Crystal record: TiMoSi2 (Pmm2)

This crystal was built from TiTaSi2 (Pmm2; itself made from TiSi by substitution) by replacing Ta by Mo.

We optimised the atoms and lattice with plane-wave PBEsol in VASP, keeping the symmetry. For comparison we relaxed it with the machine-learned potential PET-OMat-S.

Computing times, on virtual CPUs of a shared server
Method | k-points | One run
PBEsol (VASP) | 11×11×9 | 1.9 min on 1 CPU
rSCAN (VASP) | 11×11×9 | 6.9 min on 1 CPU
PET-OMat-S | n/a | under 1 s on 1 CPU
One run is the wall time to compute the 4-atom cell from scratch, at fixed geometry with those k-points, plus any analysis of its bands, orbitals and charges, which differs between methods.

The cell's proportions changed by 22% as it relaxed. The density of states is a broadened average over interpolated bands, and can be 20% or more from the value at the Fermi level itself. The Fermi velocity is from interpolated bands, which at times puts it 10 to 20% too low.

Orthorhombic, Pmm2 (No. 25), with a = 3.067 Å, b = 3.999 Å, c = 4.663 Å
Si 1b (0, 1/2, 0.383), 1d (1/2, 1/2, 0.876)
Ti 1a (0, 0, 0.019)
Mo 1c (1/2, 0, 0.519)

Formation energy (eV/atom): PBEsol gives −0.468, PET-OMat-S gives −0.392
Volume per atom (Å³): PBEsol gives 14.30, PET-OMat-S gives 14.61
Bulk modulus (GPa): PET-OMat-S gives 168
Density of states at E_F (states/eV per atom): PBEsol gives 0.46
Mean Fermi velocity (10⁵ m/s): PBEsol gives 5.1

It has no band gap in PBEsol, and the states at the Fermi level are mainly Mo d and Ti d.

At 0 K, PET-OMat-S finds no imaginary vibration in a supercell of 64 atoms.